Relaxed structures: Sr2ZnPBi

Films of Sr2ZnPBi with (010) faces were cut to different thicknesses. Each has the bulk's composition, and bare surfaces. Indices refer to the conventional cell of the ordered crystal (P21/m). The in-plane lattice was held at the bulk's, and all atoms relaxed.

Sr2ZnPBi (P21/m), relaxed in N12 (VASP):
{"group": "P2_1/m", "cell": {"a": 7.55, "b": 4.482, "c": 9.292, "beta": 106.2}, "sites": [["Bi", "2e", 0.3074, 0.25, 0.6985], ["P", "2e", 0.1646, 0.25, 0.1765], ["Sr", "2e", 0.2021, 0.75, 0.3921], ["Sr", "2e", 0.2272, 0.75, 0.9776], ["Zn", "2e", 0.475, 0.25, 0.2597]]}

The (010) surface of Sr2ZnPBi (P21/m), 4.5 Å film, relaxed in HSE06 (our DFT code):
10
Lattice="9.4465 -0.0397 0 -2.2055 7.3817 0 0 0 15.2298" pbc="T T F"
P 1.239 1.048 6.295
Zn 1.476 3.23 6.545
Bi 5.857 2.486 6.646
Sr -1.393 5.651 6.831
Sr 3.936 6.119 6.89
Sr 3.306 1.223 8.34
Sr 8.635 1.69 8.398
Bi 1.385 4.856 8.584
Zn 5.765 4.111 8.685
P 6.003 6.294 8.935

The (010) surface of Sr2ZnPBi (P21/m), 4.5 Å film, relaxed in PBEsol (our DFT code):
10
Lattice="9.2934 0.0032 0 -2.1372 7.2198 0 0 0 15.2298" pbc="T T F"
P 1.241 1.034 6.336
Bi 5.746 2.434 6.565
Zn 1.491 3.191 6.635
Sr -1.32 5.494 6.826
Sr 3.875 5.984 6.83
Sr 3.282 1.238 8.4
Sr 8.477 1.729 8.404
Zn 5.666 4.031 8.595
Bi 1.411 4.788 8.664
P 5.916 6.188 8.894

The (010) surface of Sr2ZnPBi (P21/m), 4.5 Å film, relaxed in r2SCAN (our DFT code):
10
Lattice="9.4508 -0.0345 0 -2.2027 7.3205 0 0 0 15.2298" pbc="T T F"
P 1.226 1.08 6.304
Bi 5.88 2.429 6.596
Zn 1.429 3.234 6.622
Sr -1.371 5.598 6.794
Sr 3.931 6.018 6.882
Sr 3.317 1.267 8.348
Sr 8.62 1.687 8.436
Zn 5.82 4.051 8.607
Bi 1.369 4.857 8.634
P 6.023 6.206 8.926

The (010) surface of Sr2ZnPBi (P21/m), 4.5 Å film, relaxed in N12 (VASP):
10
Lattice="9.2934 0.019 0 -2.1245 7.2447 0 0 0 15.2298" pbc="T T F"
P 1.302 1.013 6.341
Bi 5.75 2.538 6.479
Zn 1.483 3.187 6.624
Sr 3.864 5.925 6.841
Sr -1.317 5.531 6.892
Sr 8.487 1.732 8.338
Sr 3.306 1.339 8.388
Zn 5.687 4.076 8.606
Bi 1.42 4.726 8.751
P 5.868 6.25 8.889

The (010) surface of Sr2ZnPBi (P21/m), 6.7 Å film, relaxed in HSE06 (our DFT code):
15
Lattice="9.4465 -0.0397 0 -2.2055 7.3817 0 0 0 17.4587" pbc="T T F"
Zn 2.922 2.266 5.756
Bi 5.466 2.903 6.168
P 1.031 1.29 6.346
Sr -1.466 5.816 6.659
Sr 3.671 6.071 6.675
Sr 3.033 1.338 8.729
Sr 8.74 1.878 8.729
Zn 5.32 3.953 8.73
Bi 1.206 5.16 8.73
P 5.782 6.302 8.729
Sr -1.467 5.816 10.8
Sr 3.671 6.072 10.784
P 1.031 1.29 11.112
Bi 5.465 2.903 11.291
Zn 2.921 2.265 11.703

The (010) surface of Sr2ZnPBi (P21/m), 6.7 Å film, relaxed in PBEsol (our DFT code):
15
Lattice="9.2934 0.0032 0 -2.1372 7.2198 0 0 0 17.4587" pbc="T T F"
Zn 2.861 2.253 5.807
Bi 5.412 2.82 6.204
P 0.968 1.288 6.372
Sr -1.386 5.648 6.667
Sr 3.663 6.013 6.676
Sr 2.973 1.364 8.729
Sr 8.511 1.896 8.732
Zn 5.236 3.891 8.728
Bi 1.267 5.019 8.728
P 5.759 6.191 8.73
Sr -1.384 5.648 10.792
Sr 3.662 6.01 10.782
P 0.973 1.287 11.089
Bi 5.418 2.817 11.251
Zn 2.869 2.247 11.653

The (010) surface of Sr2ZnPBi (P21/m), 6.7 Å film, relaxed in r2SCAN (our DFT code):
15
Lattice="9.4508 -0.0345 0 -2.2027 7.3205 0 0 0 17.4587" pbc="T T F"
Zn 2.948 2.22 5.766
Bi 5.484 2.84 6.191
P 1.032 1.318 6.328
Sr -1.467 5.765 6.642
Sr 3.653 6.004 6.671
Sr 3.035 1.383 8.73
Sr 8.72 1.889 8.729
Zn 5.358 3.93 8.73
Bi 1.178 5.147 8.73
P 5.788 6.252 8.729
Sr -1.467 5.765 10.816
Sr 3.654 6.004 10.788
P 1.03 1.318 11.131
Bi 5.482 2.841 11.269
Zn 2.947 2.221 11.692

The (010) surface of Sr2ZnPBi (P21/m), 6.7 Å film, relaxed in N12 (VASP):
15
Lattice="9.2934 0.019 0 -2.1245 7.2447 0 0 0 17.4587" pbc="T T F"
Zn 2.81 2.353 5.841
Bi 5.406 2.873 6.148
P 0.99 1.253 6.407
Sr -1.388 5.676 6.691
Sr 3.713 6.036 6.672
Sr 3.01 1.33 8.729
Sr 8.544 1.882 8.731
Zn 5.182 3.931 8.729
Bi 1.337 4.951 8.728
P 5.759 6.225 8.73
Sr -1.388 5.674 10.768
Sr 3.712 6.035 10.786
P 0.992 1.251 11.053
Bi 5.408 2.872 11.309
Zn 2.814 2.347 11.62

The (010) surface of Sr2ZnPBi (P21/m), 8.9 Å film, relaxed in HSE06 (our DFT code):
20
Lattice="9.4465 -0.0397 0 -2.2055 7.3817 0 0 0 19.6879" pbc="T T F"
P 1.151 1.052 6.334
Bi 5.868 2.63 6.484
Zn 1.333 3.195 6.661
Sr -1.514 5.613 6.739
Sr 4.027 5.718 6.718
Sr 3.312 1.281 8.448
Bi 1.308 5.1 8.524
Sr 8.605 1.545 8.595
Zn 5.802 3.797 8.867
P 5.872 6.095 8.921
P 1.371 1.246 10.767
Zn 1.441 3.545 10.821
Sr -1.362 5.796 11.093
Bi 5.934 2.241 11.163
Sr 3.931 6.06 11.24
Sr 8.756 1.728 12.949
Sr 3.216 1.623 12.969
Zn 5.91 4.146 13.027
Bi 1.375 4.711 13.204
P 6.091 6.29 13.354

The (010) surface of Sr2ZnPBi (P21/m), 8.9 Å film, relaxed in PBEsol (our DFT code):
20
Lattice="9.2934 0.0032 0 -2.1372 7.2198 0 0 0 19.6879" pbc="T T F"
P 1.191 1.052 6.389
Bi 5.768 2.577 6.472
Zn 1.425 3.179 6.72
Sr -1.415 5.464 6.745
Sr 3.959 5.725 6.714
Sr 3.29 1.328 8.55
Sr 8.498 1.622 8.613
Bi 1.342 5.02 8.626
Zn 5.721 3.772 8.813
P 5.834 6.037 8.883
P 1.324 1.185 10.805
Zn 1.437 3.45 10.875
Bi 5.816 2.202 11.062
Sr -1.34 5.6 11.075
Sr 3.868 5.894 11.138
Sr 8.573 1.758 12.943
Sr 3.199 1.497 12.974
Zn 5.733 4.043 12.968
Bi 1.389 4.645 13.215
P 5.967 6.171 13.299

The (010) surface of Sr2ZnPBi (P21/m), 8.9 Å film, relaxed in r2SCAN (our DFT code):
20
Lattice="9.4508 -0.0345 0 -2.2027 7.3205 0 0 0 19.6879" pbc="T T F"
P 1.175 1.085 6.338
Bi 5.888 2.576 6.471
Zn 1.343 3.205 6.707
Sr -1.48 5.556 6.712
Sr 4.011 5.693 6.701
Sr 3.322 1.327 8.49
Sr 8.614 1.563 8.607
Bi 1.318 5.077 8.58
Zn 5.835 3.769 8.821
P 5.897 6.043 8.889
P 1.353 1.242 10.799
Zn 1.415 3.516 10.867
Bi 5.932 2.208 11.108
Sr -1.365 5.722 11.081
Sr 3.928 5.958 11.198
Sr 3.239 1.592 12.987
Sr 8.73 1.729 12.976
Zn 5.907 4.081 12.981
Bi 1.362 4.709 13.217
P 6.075 6.2 13.35

The (010) surface of Sr2ZnPBi (P21/m), 8.9 Å film, relaxed in N12 (VASP):
20
Lattice="9.2934 0.019 0 -2.1245 7.2447 0 0 0 19.6879" pbc="T T F"
P 1.207 1.033 6.391
Bi 5.781 2.613 6.41
Zn 1.405 3.175 6.682
Sr 3.984 5.674 6.724
Sr -1.437 5.498 6.761
Sr 3.275 1.38 8.535
Sr 8.532 1.64 8.605
Bi 1.338 5.027 8.628
Zn 5.743 3.818 8.79
P 5.819 6.089 8.882
P 1.352 1.174 10.806
Zn 1.428 3.445 10.898
Bi 5.833 2.236 11.06
Sr -1.361 5.623 11.083
Sr 3.896 5.883 11.153
Sr 8.608 1.765 12.927
Sr 3.186 1.589 12.964
Zn 5.766 4.088 13.006
Bi 1.389 4.65 13.278
P 5.963 6.23 13.297
